Relaxed structures: CdSnN2

In CdSnN2, every Cd atom was replaced by Zn or Hg. Each began in the structure of CdSnN2, and the atoms and the lattice relaxed within its symmetry.

CdSnN2 (I-42d), relaxed in PBEsol+SOC (our DFT code):
{"group": "I-42d", "cell": {"a": 5.046, "c": 9.694}, "sites": [["Cd", "4a", 0, 0, 0], ["N", "8d", 0.2195, 0.75, 0.625], ["Sn", "4b", 0, 0, 0.5]]}

CdSnN2 (I-42d), relaxed in optB88-vdW (CP2K):
{"group": "I-42d", "cell": {"a": 5.163, "c": 9.819}, "sites": [["Cd", "4a", 0, 0, 0], ["N", "8d", 0.2165, 0.75, 0.625], ["Sn", "4b", 0, 0, 0.5]]}

ZnSnN2 (I-42d), relaxed in PBEsol (VASP):
{"group": "I-42d", "cell": {"a": 4.737, "c": 9.571}, "sites": [["N", "8d", 0.2446, 0.75, 0.125], ["Sn", "4b", 0, 0, 0.5], ["Zn", "4a", 0, 0, 0]]}

ZnSnN2 (I-42d), relaxed in PBEsol+SOC (our DFT code):
{"group": "I-42d", "cell": {"a": 4.733, "c": 9.562}, "sites": [["N", "8d", 0.2442, 0.75, 0.125], ["Sn", "4b", 0, 0, 0.5], ["Zn", "4a", 0, 0, 0]]}

ZnSnN2 (I-42d), relaxed in LAK (VASP):
{"group": "I-42d", "cell": {"a": 4.813, "c": 9.674}, "sites": [["N", "8d", 0.2496, 0.75, 0.625], ["Sn", "4b", 0, 0, 0.5], ["Zn", "4a", 0, 0, 0]]}

ZnSnN2 (I-42d), relaxed in optB88-vdW (CP2K):
{"group": "I-42d", "cell": {"a": 4.824, "c": 9.726}, "sites": [["N", "8d", 0.2468, 0.75, 0.125], ["Sn", "4b", 0, 0, 0.5], ["Zn", "4a", 0, 0, 0]]}

HgSnN2 (I-42d), relaxed in PBEsol+SOC (our DFT code):
{"group": "I-42d", "cell": {"a": 5.091, "c": 9.78}, "sites": [["Hg", "4a", 0, 0, 0], ["N", "8d", 0.2128, 0.75, 0.625], ["Sn", "4b", 0, 0, 0.5]]}

HgSnN2 (I-42d), relaxed in LAK (VASP):
{"group": "I-42d", "cell": {"a": 5.236, "c": 9.876}, "sites": [["Hg", "4a", 0, 0, 0], ["N", "8d", 0.2012, 0.75, 0.625], ["Sn", "4b", 0, 0, 0.5]]}

HgSnN2 (I-42d), relaxed in HSE06 (our DFT code):
{"group": "I-42d", "cell": {"a": 5.112, "c": 9.742}, "sites": [["Hg", "4a", 0, 0, 0], ["N", "8d", 0.2078, 0.75, 0.625], ["Sn", "4b", 0, 0, 0.5]]}

HgSnN2 (I-42d), relaxed in optB88-vdW (CP2K):
{"group": "I-42d", "cell": {"a": 5.236, "c": 9.882}, "sites": [["Hg", "4a", 0, 0, 0], ["N", "8d", 0.2072, 0.75, 0.625], ["Sn", "4b", 0, 0, 0.5]]}

HgSnN2 (I-42d), held on the lattice of CdSnN2, relaxed in r2SCAN (our DFT code):
{"group": "I-42d", "cell": {"a": 5.079, "c": 9.676}, "sites": [["Hg", "4a", 0, 0, 0], ["N", "8d", 0.2087, 0.75, 0.625], ["Sn", "4b", 0, 0, 0.5]]}

HgSnN2 (I-42d), held on the lattice of CdSnN2, relaxed in PBEsol (VASP):
{"group": "I-42d", "cell": {"a": 5.058, "c": 9.704}, "sites": [["Hg", "4a", 0, 0, 0], ["N", "8d", 0.2116, 0.75, 0.625], ["Sn", "4b", 0, 0, 0.5]]}

HgSnN2 (I-42d), held on the lattice of CdSnN2, relaxed in PBEsol+SOC (our DFT code):
{"group": "I-42d", "cell": {"a": 5.047, "c": 9.693}, "sites": [["Hg", "4a", 0, 0, 0], ["N", "8d", 0.2139, 0.75, 0.625], ["Sn", "4b", 0, 0, 0.5]]}

HgSnN2 (I-42d), held on the lattice of CdSnN2, relaxed in LAK (VASP):
{"group": "I-42d", "cell": {"a": 5.155, "c": 9.8}, "sites": [["Hg", "4a", 0, 0, 0], ["N", "8d", 0.2033, 0.75, 0.625], ["Sn", "4b", 0, 0, 0.5]]}

HgSnN2 (I-42d), held on the lattice of CdSnN2, relaxed in HSE06 (our DFT code):
{"group": "I-42d", "cell": {"a": 5.055, "c": 9.678}, "sites": [["Hg", "4a", 0, 0, 0], ["N", "8d", 0.2091, 0.75, 0.625], ["Sn", "4b", 0, 0, 0.5]]}

HgSnN2 (I-42d), held on the lattice of CdSnN2, relaxed in optB88-vdW (CP2K):
{"group": "I-42d", "cell": {"a": 5.163, "c": 9.819}, "sites": [["Hg", "4a", 0, 0, 0], ["N", "8d", 0.2082, 0.75, 0.625], ["Sn", "4b", 0, 0, 0.5]]}
